Relaxed structures: VTlF2

Films of VTlF2 with (11-20) faces were cut to different thicknesses. Each has the bulk's composition, and bare surfaces. Indices refer to the conventional cell of the ordered crystal (R-3m). The in-plane lattice was held at the bulk's, and all atoms relaxed.

VTlF2 (R-3m), spin-polarized, relaxed in PBEsol:
{"group": "R-3m", "cell": {"a": 3.265, "c": 24.923}, "sites": [["F", "6c", 0, 0, 0.1316], ["Tl", "3a", 0, 0, 0], ["V", "3b", 0, 0, 0.5]]}

The (11-20) surface of VTlF2 (R-3m), 4.9 Å film, spin-polarized, relaxed in r2SCAN:
12
Lattice="8.5524 -0.0032 0 -1.258 5.545 0 0 0 16.2645" pbc="T T F"
Tl -0.629 2.773 6.379
V 4.276 -0.002 6.606
F 4.806 1.922 6.64
F 2.489 3.62 6.64
Tl 0 0 8.132
F 3.079 0.694 8.132
V 3.647 2.771 8.132
F 4.215 4.847 8.132
F 4.806 1.922 9.624
F 2.489 3.62 9.624
V 4.276 -0.002 9.659
Tl -0.629 2.773 9.885

The (11-20) surface of VTlF2 (R-3m), 4.9 Å film, spin-polarized, relaxed in PBEsol:
12
Lattice="8.5188 -0.0001 0 -1.251 5.5143 0 0 0 16.2645" pbc="T T F"
Tl -0.625 2.757 6.421
V 4.259 0 6.615
F 4.7 1.92 6.639
F 2.568 3.594 6.639
Tl 0 0 8.132
F 3.073 0.743 8.132
V 3.634 2.757 8.132
F 4.195 4.772 8.132
V 4.259 0 9.65
F 4.7 1.92 9.625
F 2.568 3.594 9.625
Tl -0.625 2.757 9.844

The (11-20) surface of VTlF2 (R-3m), 6.5 Å film, spin-polarized, relaxed in r2SCAN:
16
Lattice="8.5524 -0.0032 0 -1.258 5.545 0 0 0 17.8968" pbc="T T F"
F 4.783 1.924 6.587
F 2.512 3.618 6.587
V 4.276 -0.002 6.658
Tl -0.629 2.773 6.655
Tl 0 0 7.968
V 3.647 2.771 8.061
F 3.14 0.724 8.178
F 4.155 4.817 8.178
F 4.784 2.045 9.719
F 2.511 3.497 9.719
V 4.276 -0.002 9.835
Tl -0.629 2.773 9.929
Tl 0 0 11.241
V 3.647 2.771 11.239
F 3.141 0.845 11.309
F 4.154 4.697 11.309

The (11-20) surface of VTlF2 (R-3m), 6.5 Å film, spin-polarized, relaxed in PBEsol:
16
Lattice="8.5188 -0.0001 0 -1.251 5.5143 0 0 0 17.8968" pbc="T T F"
F 4.677 1.912 6.56
F 2.591 3.602 6.56
V 4.259 0 6.66
Tl -0.625 2.757 6.717
Tl 0 0 7.976
V 3.634 2.757 8.057
F 3.165 0.737 8.194
F 4.103 4.777 8.194
F 4.729 2.02 9.703
F 2.539 3.494 9.703
V 4.259 0 9.84
Tl -0.625 2.757 9.921
Tl 0 0 11.18
V 3.634 2.757 11.237
F 3.216 0.845 11.337
F 4.052 4.669 11.337

The (11-20) surface of VTlF2 (R-3m), 8.2 Å film, spin-polarized, relaxed in r2SCAN:
20
Lattice="8.5524 -0.0032 0 -1.258 5.545 0 0 0 19.529" pbc="T T F"
Tl -0.629 2.773 6.533
V 4.276 -0.002 6.633
F 4.782 1.927 6.609
F 2.512 3.615 6.609
V 3.647 2.771 8.1
Tl 0 0 8.15
F 3.125 0.71 8.156
F 4.169 4.832 8.156
V 4.276 -0.002 9.765
F 4.729 2.025 9.765
Tl -0.629 2.773 9.765
F 2.566 3.517 9.765
Tl 0 0 11.379
F 3.125 0.71 11.373
V 3.647 2.771 11.429
F 4.169 4.832 11.373
V 4.276 -0.002 12.896
F 4.782 1.927 12.92
F 2.512 3.615 12.92
Tl -0.629 2.773 12.996

The (11-20) surface of VTlF2 (R-3m), 8.2 Å film, spin-polarized, relaxed in PBEsol:
20
Lattice="8.5188 -0.0001 0 -1.251 5.5143 0 0 0 19.529" pbc="T T F"
V 4.259 0 6.637
F 4.684 1.917 6.591
Tl -0.625 2.757 6.578
F 2.584 3.597 6.591
V 3.634 2.757 8.099
Tl 0 0 8.174
F 3.144 0.73 8.176
F 4.124 4.784 8.176
V 4.259 0 9.765
F 4.677 2.017 9.765
Tl -0.625 2.757 9.765
F 2.591 3.497 9.765
Tl 0 0 11.355
F 3.144 0.73 11.354
V 3.634 2.757 11.43
F 4.124 4.784 11.354
V 4.259 0 12.893
F 4.684 1.917 12.938
F 2.584 3.597 12.938
Tl -0.625 2.757 12.951

The (11-20) surface of VTlF2 (R-3m), 9.8 Å film, spin-polarized, relaxed in r2SCAN:
24
Lattice="8.5524 -0.0032 0 -1.258 5.545 0 0 0 21.1613" pbc="T T F"
V 4.276 -0.002 6.645
F 4.791 1.926 6.615
Tl -0.629 2.773 6.556
F 2.504 3.616 6.615
Tl 0 0 8.109
V 3.647 2.771 8.091
F 3.131 0.711 8.175
F 4.164 4.831 8.175
V 4.276 -0.002 9.798
F 4.747 2.035 9.75
Tl -0.629 2.773 9.822
F 2.547 3.507 9.75
Tl 0 0 11.339
F 3.176 0.734 11.411
V 3.647 2.771 11.363
F 4.118 4.808 11.411
F 4.793 2.058 12.987
F 2.502 3.484 12.987
V 4.276 -0.002 13.071
Tl -0.629 2.773 13.052
F 3.133 0.843 14.547
V 3.647 2.771 14.516
F 4.162 4.698 14.547
Tl 0 0 14.605

The (11-20) surface of VTlF2 (R-3m), 9.8 Å film, spin-polarized, relaxed in PBEsol:
24
Lattice="8.5188 -0.0001 0 -1.251 5.5143 0 0 0 21.1613" pbc="T T F"
V 4.259 0 6.645
F 4.69 1.916 6.592
Tl -0.625 2.757 6.608
F 2.578 3.598 6.592
V 3.634 2.757 8.088
Tl 0 0 8.151
F 3.152 0.73 8.19
F 4.116 4.784 8.19
V 4.259 0 9.798
F 4.694 2.024 9.75
Tl -0.625 2.757 9.828
F 2.574 3.49 9.75
Tl 0 0 11.333
F 3.199 0.733 11.411
V 3.634 2.757 11.364
F 4.069 4.781 11.411
F 4.742 2.027 12.971
Tl -0.625 2.757 13.01
F 2.526 3.487 12.971
V 4.259 0 13.073
V 3.634 2.757 14.516
Tl 0 0 14.553
F 3.203 0.841 14.569
F 4.064 4.673 14.569
